Relaxed structures: Ti2VSi6

Films of Ti2VSi6 with (001) faces were cut to different thicknesses. Each has the bulk's composition, and bare surfaces. Indices refer to the conventional cell of the ordered crystal (C222). On the hexagonal axes of the simpler crystal in which Ti and V aren't told apart, (001) is of the type {0001}. The in-plane lattice was held at the bulk's, and all atoms relaxed.

Ti2VSi6 (C222), relaxed in PBEsol:
{"group": "C222", "cell": {"a": 4.622, "b": 8.044, "c": 6.455}, "sites": [["Si", "4g", 0, 0.335, 0], ["Si", "8l", 0.2434, 0.4205, 0.3299], ["Ti", "4k", 0.25, 0.25, 0.6659], ["V", "2a", 0, 0, 0]]}

The (001) surface of Ti2VSi6 (C222), 6.5 Å film, relaxed in r2SCAN:
9
Lattice="4.657 0.0028 0 -2.3097 4.0194 0 0 0 17.3135" pbc="T T F"
Ti 2.328 0.001 6.468
Si 0.023 1.299 6.532
Si 2.324 2.723 6.532
V 0 0 8.657
Si 2.357 1.354 8.657
Si -0.01 2.668 8.657
Si 3.523 0.637 10.781
Ti 1.174 2.011 10.845
Si -1.176 3.385 10.781

The (001) surface of Ti2VSi6 (C222), 6.5 Å film, relaxed in PBEsol:
9
Lattice="4.6386 0 0 -2.3029 4.0076 0 0 0 17.3135" pbc="T T F"
Ti 2.319 0 6.477
Si 0.018 1.3 6.536
Si 2.317 2.708 6.536
V 0 0 8.657
Si 2.34 1.345 8.657
Si -0.004 2.663 8.657
Si 3.506 0.639 10.778
Ti 1.168 2.004 10.837
Si -1.17 3.369 10.778

The (001) surface of Ti2VSi6 (C222), 12.9 Å film, relaxed in r2SCAN:
18
Lattice="4.657 0.0028 0 -2.3097 4.0194 0 0 0 23.7688" pbc="T T F"
Ti 2.328 0.001 6.438
Si 0.022 1.298 6.55
Si 2.326 2.724 6.55
Si 2.368 1.329 8.638
Si -0.021 2.693 8.638
V 0 0 8.684
Si 3.505 0.723 10.797
Ti 1.174 2.011 10.793
Si -1.157 3.3 10.797
Ti 2.328 0.001 12.976
Si -0.042 1.358 12.972
Si 2.389 2.664 12.972
V 0 0 15.085
Si 2.341 1.377 15.131
Si 0.007 2.645 15.131
Si 3.524 0.638 17.219
Si -1.177 3.384 17.219
Ti 1.174 2.011 17.331

The (001) surface of Ti2VSi6 (C222), 12.9 Å film, relaxed in PBEsol:
18
Lattice="4.6386 0 0 -2.3029 4.0076 0 0 0 23.7688" pbc="T T F"
Ti 2.319 0 6.45
Si 0.018 1.299 6.556
Si 2.317 2.709 6.556
Si 2.351 1.32 8.644
Si -0.015 2.687 8.644
V 0 0 8.688
Si 3.489 0.71 10.8
Ti 1.168 2.004 10.796
Si -1.153 3.297 10.8
Ti 2.319 0 12.973
Si -0.035 1.351 12.969
Si 2.37 2.657 12.969
V 0 0 15.08
Si 2.325 1.366 15.124
Si 0.011 2.641 15.124
Si 3.507 0.638 17.212
Si -1.172 3.369 17.212
Ti 1.168 2.004 17.318

The (001) surface of Ti2VSi6 (C222), 19.4 Å film, relaxed in r2SCAN:
27
Lattice="4.657 0.0028 0 -2.3097 4.0194 0 0 0 30.224" pbc="T T F"
Ti 2.328 0.001 6.43
Si 0.021 1.297 6.543
Si 2.326 2.725 6.543
Si 2.367 1.328 8.633
Si -0.02 2.694 8.633
V 0 0 8.677
Si 3.508 0.726 10.795
Ti 1.174 2.011 10.788
Si -1.161 3.297 10.795
Ti 2.328 0.001 12.952
Si -0.039 1.354 12.981
Si 2.387 2.668 12.981
V 0 0 15.112
Si 2.354 1.353 15.112
Si -0.007 2.669 15.112
Si 3.507 0.719 17.243
Si -1.159 3.303 17.243
Ti 1.174 2.011 17.272
Ti 2.328 0.001 19.436
Si -0.046 1.356 19.429
Si 2.393 2.666 19.429
V 0 0 21.547
Si 2.339 1.377 21.591
Si 0.008 2.645 21.591
Si 3.526 0.638 23.681
Si -1.179 3.384 23.681
Ti 1.174 2.011 23.794

The (001) surface of Ti2VSi6 (C222), 19.4 Å film, relaxed in PBEsol:
27
Lattice="4.6386 0 0 -2.3029 4.0076 0 0 0 30.224" pbc="T T F"
Ti 2.319 0 6.449
Si 0.018 1.298 6.557
Si 2.318 2.71 6.557
Si 2.351 1.319 8.646
Si -0.015 2.688 8.646
V 0 0 8.689
Si 3.492 0.713 10.803
Ti 1.168 2.004 10.796
Si -1.157 3.295 10.803
Ti 2.319 0 12.956
Si -0.032 1.348 12.984
Si 2.368 2.66 12.984
V 0 0 15.112
Si 2.338 1.344 15.112
Si -0.003 2.664 15.112
Si 3.49 0.706 17.24
Si -1.155 3.301 17.24
Ti 1.168 2.004 17.268
Ti 2.319 0 19.428
Si -0.039 1.349 19.421
Si 2.374 2.658 19.421
V 0 0 21.535
Si 2.323 1.366 21.578
Si 0.012 2.641 21.578
Si 3.508 0.638 23.667
Si -1.173 3.369 23.667
Ti 1.168 2.004 23.775
